Crystal record: In3Ga3As2Sb4 (C222)

This crystal was derived from Ga3AsSb2 (F222; itself made from GaSb by substitution) by making a 1 + 1 superlattice of Ga and In (010) planes (on the ordered crystal's own axes).

Method
r2SCAN: meta-GGA DFT (our DFT code), gave the structure
PBEsol: plane-wave DFT (our DFT code), relaxed for itself
MACE-MPA-0: machine-learned potential, relaxed for itself

Computing times, on virtual CPUs of a shared AMD EPYC server
Method | k-points | One run
r2SCAN (our DFT code) | 10×4×10 | 3.1 min on 2 CPUs
r2SCAN (VASP) | 10×4×10 | not given
PBEsol (our DFT code) | 10×4×10 | 2 min on 2 CPUs
r2SCAN+SOC (our DFT code) | 10×4×10 | 2.2 min on 8 CPUs
HSE12 (our DFT code) | 10×4×10 | 3.1 min on 16 CPUs
HSE06 (our DFT code) | 10×4×10 | 3.3 min on 16 CPUs
MACE-MPA-0 | n/a | under 1 s on 1 CPU
One run is the wall time to compute the 12-atom cell from scratch, at fixed geometry with those k-points, plus any analysis of its bands, orbitals and charges, which differs between methods.

A machine-learned potential finds that this structure, once disturbed, distorts and gains at least 10 meV per atom. The density of states is a broadened average over interpolated bands, and can be 20% or more from the value at the Fermi level itself.

Properties
Property | Method and value
Formation energy (eV/atom) | r2SCAN gives 0.031, PBEsol gives 0.013, MACE-MPA-0 gives 0.016
Volume per atom (Å³) | r2SCAN gives 23.93, PBEsol gives 23.27, MACE-MPA-0 gives 24.52
Bulk modulus (GPa) | PBEsol gives 62, MACE-MPA-0 gives 49
Density of states within 0.4 eV of E_F (states/eV per atom) | r2SCAN gives 0.37, PBEsol gives 0.40

It has no band gap in r2SCAN. It has none in HSE12 or HSE06 either.

Stability
At 0 K, PBEsol finds no imaginary vibration at the zone centre, though MACE-MPA-0 finds it unstable, with imaginary vibration in a supercell of 48 atoms (down to 115i cm⁻¹). In r2SCAN it is unstable against its elements.

Structure
The crystal is orthorhombic (C222). Its primitive cell in POSCAR format:
In3Ga3As2Sb4
1.0
-0.4207 3.1174 0
0 0 7.851
11.3126 3.1138 0
In Ga As Sb
3 3 2 4
Direct
0 0.25 0.5
0.6741 0.25 0.1519
0.3259 0.25 0.8481
0.5 0.75 0.5
0.1753 0.75 0.1495
0.8247 0.75 0.8505
0 0.9769 0
0.5 0.5231 0
0.6663 0.9797 0.6719
0.1618 0.5203 0.6719
0.3337 0.9797 0.3281
0.8382 0.5203 0.3281